Relaxed structures: ZrTiO4

The amount of Pd in ZrTiO4 was varied, by putting it in place of one Ti atom in cells of 54 and 30 atoms. In each cell the atoms and the lattice relaxed.

Pd substituting for Ti in ZrTiO4 (I-4m2), 11.1% Pd, relaxed in PBE (VASP):
{"group": "I-4m2", "cell": {"a": 11.791, "c": 10.243}, "sites": [["O", "4e", 0, 0, 0.2859], ["O", "4f", 0, 0.5, 0.5554], ["O", "8i", 0, 0.1663, 0.5571], ["O", "8i", 0, 0.167, 0.9443], ["O", "8i", 0, 0.3287, 0.7141], ["O", "8i", 0, 0.3347, 0.2876], ["O", "16j", 0.1647, 0.1675, 0.2128], ["O", "16j", 0.1665, 0.3321, 0.4441], ["Pd", "2d", 0, 0.5, 0.75], ["Ti", "8h", 0.1666, 0.3334, 0.25], ["Ti", "8i", 0, 0.1653, 0.7524], ["Zr", "2b", 0, 0, 0.5], ["Zr", "8g", 0.1673, 0.1673, 0], ["Zr", "8i", 0, 0.332, 0.5]]}

Pd substituting for Ti in ZrTiO4 (I-4m2), 20% Pd, relaxed in PBE (VASP):
{"group": "I-4", "cell": {"a": 8.81, "c": 10.226}, "sites": [["O", "4e", 0, 0, 0.2126], ["O", "4f", 0, 0.5, 0.555], ["O", "8g", 0.0976, 0.6989, 0.287], ["O", "8g", 0.0992, 0.2007, 0.0557], ["O", "8g", 0.0998, 0.199, 0.4439], ["O", "8g", 0.1041, 0.7049, 0.7134], ["Pd", "2d", 0, 0.5, 0.75], ["Ti", "8g", 0.0956, 0.2005, 0.2484], ["Zr", "2a", 0, 0, 0], ["Zr", "8g", 0.0999, 0.7015, 0.5008]]}
